Fe2PdCo3Ni3 (P31m)

This crystal was derived from FeCoNi (P3m1; itself made from Ni by substitution) by replacing 33.3% of the Fe by Pd in an ordered pattern.

We optimised the atoms and lattice with plane-wave PBEsol in Quantum ESPRESSO, keeping the symmetry. We then ran LAK (VASP) on the result. For comparison we relaxed it with the machine-learned potential PET-OMat-S.

Computing times, on virtual CPUs of a shared server
Method | k-points | One run
PBEsol (Quantum ESPRESSO) | 9×9×5 | 2.7 min on 8 CPUs
LAK (VASP) | 9×9×5 | not given
PET-OMat-S | n/a | under 1 s on 1 CPU
One run is the wall time to compute the 9-atom cell from scratch, at fixed geometry with those k-points, plus any analysis of its bands, orbitals and charges, which differs between methods.

The density of states is a broadened average over interpolated bands, and can be 20% or more from the value at the Fermi level itself. The spins were started parallel, and another order may lie lower.

The crystal is trigonal (P31m). Its primitive cell in POSCAR format:
Fe2PdCo3Ni3
1.0
3.7724 2.178 0
3.7724 -2.178 0
0 0 -6.1058
Pd Fe Co Ni
1 2 3 3
Direct
0.3333 0.6667 0.6682
0.6667 0 0.6681
0 0.3333 0.6681
0.9929 0.0071 0.0039
0.3333 0.3263 0.0039
0.6737 0.6667 0.0039
0.3333 0.0084 0.328
0.6751 0.3249 0.328
0.9916 0.6667 0.328

Formation energy (eV/atom): PBEsol gives 0.044, PET-OMat-S gives 0.021
Spin moment per atom (μB): PBEsol gives 1.41, LAK gives 1.53
Volume per atom (Å³): PBEsol gives 11.15, PET-OMat-S gives 11.21
Bulk modulus (GPa): PET-OMat-S gives 196
Density of states within 0.4 eV of E_F (states/eV per atom): PBEsol gives 1.11, LAK gives 0.83

It has no band gap in PBEsol, and the states at the Fermi level are mainly Co d, Ni d and Fe d.

At 0 K, PET-OMat-S finds no imaginary vibration in a supercell of 72 atoms. In PBEsol it is unstable against its elements.